Relaxed structures: CuBSSe

Biaxial strain was applied to CuBSSe in the (100) plane. Positive strain is tensile. Indices refer to the conventional cell of the ordered crystal (Cc). The atoms and the rest of the lattice relaxed, so that the only stress is the imposed one.

CuBSSe (Cc), -0.8% biaxial strain in the (100) plane, relaxed in HSE06 (VASP):
{"group": "Cc", "cell": {"a": 7.33, "b": 7.269, "c": 5.77, "beta": 127.14}, "sites": [["B", "4a", 0.4769, 0.1151, 0.9998], ["Cu", "4a", 0.0021, 0.1333, 0.0015], ["S", "4a", 0.3864, 0.0966, 0.2507], ["Se", "4a", 0.3297, 0.3491, 0.7476]]}

CuBSSe (Cc), -0.8% biaxial strain in the (100) plane, relaxed in PBEsol (VASP):
{"group": "Cc", "cell": {"a": 7.219, "b": 7.156, "c": 5.771, "beta": 126.59}, "sites": [["B", "4a", 0.4764, 0.1144, 0.9997], ["Cu", "4a", 0.0024, 0.1348, 0.0018], ["S", "4a", 0.383, 0.0999, 0.25], ["Se", "4a", 0.3334, 0.3523, 0.7481]]}

CuBSSe (Cc), -0.8% biaxial strain in the (100) plane, relaxed in r2SCAN (VASP):
{"group": "Cc", "cell": {"a": 7.277, "b": 7.216, "c": 5.796, "beta": 126.75}, "sites": [["B", "4a", 0.4765, 0.1148, 0.9996], ["Cu", "4a", 0.0022, 0.1346, 0.0017], ["S", "4a", 0.3837, 0.0991, 0.2501], ["Se", "4a", 0.3327, 0.3517, 0.7481]]}

CuBSSe (Cc), +0.8% biaxial strain in the (100) plane, relaxed in HSE06 (VASP):
{"group": "Cc", "cell": {"a": 7.326, "b": 7.386, "c": 5.863, "beta": 127.83}, "sites": [["B", "4a", 0.4775, 0.1149, 0.9994], ["Cu", "4a", 0.4974, 0.3622, 0.4996], ["S", "4a", 0.3866, 0.0944, 0.2484], ["Se", "4a", 0.3335, 0.3494, 0.7522]]}

CuBSSe (Cc), +0.8% biaxial strain in the (100) plane, relaxed in PBEsol (VASP):
{"group": "Cc", "cell": {"a": 7.214, "b": 7.271, "c": 5.864, "beta": 127.32}, "sites": [["B", "4a", 0.4769, 0.1143, 0.9993], ["Cu", "4a", 0.4975, 0.3609, 0.4995], ["S", "4a", 0.3833, 0.0978, 0.2481], ["Se", "4a", 0.3374, 0.353, 0.7527]]}

CuBSSe (Cc), +0.8% biaxial strain in the (100) plane, relaxed in r2SCAN (VASP):
{"group": "Cc", "cell": {"a": 7.276, "b": 7.333, "c": 5.89, "beta": 127.45}, "sites": [["B", "4a", 0.4771, 0.1147, 0.9994], ["Cu", "4a", 0.4977, 0.3613, 0.4996], ["S", "4a", 0.384, 0.0971, 0.2484], ["Se", "4a", 0.3363, 0.3521, 0.7522]]}

CuBSSe (Cc), +1.6% biaxial strain in the (100) plane, relaxed in HSE06 (VASP):
{"group": "Cc", "cell": {"a": 7.328, "b": 7.444, "c": 5.91, "beta": 128.17}, "sites": [["B", "4a", 0.4777, 0.1148, 0.9991], ["Cu", "4a", 0.4954, 0.3601, 0.4989], ["S", "4a", 0.3868, 0.0934, 0.2474], ["Se", "4a", 0.3352, 0.3495, 0.7542]]}

CuBSSe (Cc), +1.6% biaxial strain in the (100) plane, relaxed in PBEsol (VASP):
{"group": "Cc", "cell": {"a": 7.215, "b": 7.329, "c": 5.903, "beta": 127.59}, "sites": [["B", "4a", 0.2721, 0.1358, 0.9991], ["Cu", "4a", 0.2532, 0.3911, 0.4987], ["S", "4a", 0.1138, 0.3469, 0.7473], ["Se", "4a", 0.1655, 0.1033, 0.2546]]}

CuBSSe (Cc), +1.6% biaxial strain in the (100) plane, relaxed in r2SCAN (VASP):
{"group": "Cc", "cell": {"a": 7.277, "b": 7.391, "c": 5.936, "beta": 127.8}, "sites": [["B", "4a", 0.2718, 0.1353, 0.9992], ["Cu", "4a", 0.2533, 0.3908, 0.4989], ["S", "4a", 0.1132, 0.3462, 0.7474], ["Se", "4a", 0.1662, 0.1023, 0.2541]]}

CuBSSe (Cc), +1.6% biaxial strain in the (100) plane, other dimensions held, relaxed in HSE06 (VASP):
{"group": "Cc", "cell": {"a": 7.37, "b": 7.444, "c": 5.91, "beta": 127.9}, "sites": [["B", "4a", 0.4776, 0.1149, 0.9993], ["Cu", "4a", 0.497, 0.3618, 0.4996], ["S", "4a", 0.387, 0.0938, 0.2482], ["Se", "4a", 0.3335, 0.349, 0.7525]]}

CuBSSe (Cc), +1.6% biaxial strain in the (100) plane, other dimensions held, relaxed in PBEsol (VASP):
{"group": "Cc", "cell": {"a": 7.258, "b": 7.329, "c": 5.91, "beta": 127.39}, "sites": [["B", "4a", 0.4769, 0.1143, 0.9993], ["Cu", "4a", 0.4971, 0.3603, 0.4994], ["S", "4a", 0.3835, 0.0974, 0.2479], ["Se", "4a", 0.3375, 0.3529, 0.753]]}

CuBSSe (Cc), +1.6% biaxial strain in the (100) plane, other dimensions held, relaxed in r2SCAN (VASP):
{"group": "Cc", "cell": {"a": 7.318, "b": 7.391, "c": 5.936, "beta": 127.53}, "sites": [["B", "4a", 0.4772, 0.1148, 0.9992], ["Cu", "4a", 0.4972, 0.3606, 0.4997], ["S", "4a", 0.3843, 0.0966, 0.248], ["Se", "4a", 0.3364, 0.3519, 0.7527]]}
